Crystal record: ZrTiFe4 (P-3m1)

The starting structure is Materials Project mp-1215291.

Method
VASP relaxed the atoms and the lattice in PBE, with PBE PAW potentials (Ti_pv, Fe_pv, Zr_sv), a 520 eV cutoff, Gaussian smearing of 0.1 eV and 6×6×3 k-points along the computed cell's own vectors. The spins are collinear and spin–orbit coupling is left out, so no moment has an orbital part. An atom's moment is the part within a sphere round it, so the atoms' moments needn't add up to the cell's. In a test, such moments on V to Ni lay typically 0.2 to 0.4 μB from measured ordered moments. In a test, a search of spin orders like the one below ended with antiparallel spins for three in four known antiferromagnets, and with parallel ones for seven in eight ferromagnets.

Computing times, on virtual CPUs of a shared server
Method | k-points | Work | Runs | Total CPU time
PBE (VASP) | 6×6×3 | 1 cell of 12 atoms, relaxed | 6 | 25 h
A total includes any relaxation, mostly from another method's geometry, and further runs for band edges, spin states, other properties or references, whose cells and meshes can differ.

The PBE formation energy is against the pure elements, each relaxed by the same method, and has no fitted corrections. In a test on known compounds, such values lay typically 0.05 eV per atom from measured enthalpies, and over 0.18 in one case of ten. It doesn't show whether the crystal is stable against other compounds.

Results
Property | Method and value
Net spin moment of the 12-atom cell | PBE gives 11.53 μB
Formation energy | PBE gives −0.273 eV/atom
Volume | PBE gives 13.65 Å³ per atom

In PBE the state given has antiparallel spins that don't cancel, and no gap or one of under 0.1 eV. Its spins started with sizes of 3 μB on Fe. The crystal was first relaxed from a start with parallel spins, and two other patterns of signs were then tried at that geometry. The first state is the one given. The nearest other had antiparallel spins that cancel, and lay 17 meV per atom of Fe above it. An order that wasn't tried may lie lower. The relaxation kept the symmetry of the atoms and their starting spins. Any distortions of under 0.02 Å were then averaged out.

Structure
The crystal is trigonal, P-3m1 (No. 164), with a = 4.884 Å, c = 7.929 Å. These and the sites are of the conventional cell, and the computed one has 12 atoms.

Element | Site | Position | Spin moment in PBE (μB)
Ti | 2d | 1/3, 2/3, 0.4474 | −0.64
Fe | 1b | 0, 0, 1/2 | 1.71
Fe | 1a | 0, 0, 0 | 1.84
Fe | 6i | 0.3372, 0.1686, 0.2572 | 1.83
Zr | 2d | 1/3, 2/3, 0.0713 | −0.37